Tetragonal Sc2MoAl5 from first principles

Sc2MoAl5 was modelled from Sc2MoGa5 (I4mm) by replacing Ga by Al.

The geometry is from r2SCAN (our DFT code, 500 eV cutoff) under symmetry constraints. Single-point runs followed with the hybrid HSE06 (our DFT code). Values from PBEsol (our DFT code) and the machine-learned potential PET-OMat-S follow a separate relaxation.

Computing times, on virtual CPUs of a shared AMD EPYC server
Method | k-points | One run
r2SCAN (our DFT code) | 9×9×9 | 84 s on 1 CPU
r2SCAN (GPAW) | 9×9×9 | not given
PBEsol (our DFT code) | 9×9×9 | 54 s on 1 CPU
r2SCAN+rVV10 (our DFT code) | 9×9×9 | 50 s on 1 CPU
MS-PBEl (VASP) | 9×9×9 | not given
HSE06 (our DFT code) | 7×7×7 | 1.7 min on 4 CPUs
PET-OMat-S | n/a | under 1 s on 1 CPU
One run is the wall time to compute the 8-atom cell from scratch, at fixed geometry with those k-points, plus any analysis of its bands, orbitals and charges, which differs between methods.

HSE06 tends to make a metal's bands too wide and its moments too large, so a GGA is often nearer to measurement. The density of states is a broadened average over interpolated bands, and can be 20% or more from the value at the Fermi level itself.

The crystal is tetragonal (I4mm). Its primitive cell in JSON:
{"lattice_angstrom": [[-3.1305, 3.1305, 3.4746], [3.1305, -3.1305, 3.4746], [3.1305, 3.1305, -3.4746]], "species": ["Sc", "Sc", "Al", "Al", "Al", "Al", "Al", "Mo"], "fractional": [[0.4984, 0.9984, 0.5], [0.9984, 0.4984, 0.5], [0.5391, 0.5391, 0.0], [0.4589, 0.0341, 0.0], [0.4589, 0.4589, 0.4248], [0.0341, 0.4589, 0.0], [0.0341, 0.0341, 0.5752], [0.9164, 0.9164, 0.0]]}

At 0 K, PBEsol finds it unstable against strain.

Property | r2SCAN | HSE06 | PBEsol | PET-OMat-S
Formation energy (eV/atom) | −0.368 | n/a | −0.339 | −0.325
Volume per atom (Å³) | 17.03 | n/a | 16.79 | 17.27
Density of states at E_F (states/eV per atom) | 0.43 | 0.34 | 0.48 | n/a
Highest phonon at Γ (cm⁻¹) | n/a | n/a | 396 | 384

It has no band gap in r2SCAN, and the states at the Fermi level are mainly Sc d and Mo d. It has none in HSE06 either.